Relaxed structures: ErAgIn

In ErAgIn, every In atom was replaced by Si, Ge or Sn. Each began in the structure of ErAgIn, and the atoms and the lattice relaxed within its symmetry.

ErAgIn (P-62m), spin-polarized, relaxed in PBEsol (VASP) (doubtful: the differences between the cells may be largely numerical noise or rounding):
{"group": "P-62m", "cell": {"a": 7.295, "c": 4.511}, "sites": [["Ag", "3g", 0, 0.2381, 0.5], ["Er", "3f", 0, 0.5668, 0], ["In", "1a", 0, 0, 0], ["In", "2d", "1/3", "2/3", 0.5]]}

ErAgSi (P-62m), spin-polarized, relaxed in PBEsol (VASP):
{"group": "P-62m", "cell": {"a": 6.915, "c": 4.176}, "sites": [["Ag", "3g", 0, 0.2471, 0.5], ["Er", "3f", 0, 0.5783, 0], ["Si", "1a", 0, 0, 0], ["Si", "2d", "1/3", "2/3", 0.5]]}

ErAgSn (P-62m), spin-polarized, relaxed in PBEsol (VASP) (doubtful: the differences between the cells may be largely numerical noise or rounding):
{"group": "P-62m", "cell": {"a": 7.263, "c": 4.516}, "sites": [["Ag", "3g", 0, 0.2408, 0.5], ["Er", "3f", 0, 0.5665, 0], ["Sn", "1a", 0, 0, 0], ["Sn", "2d", "1/3", "2/3", 0.5]]}
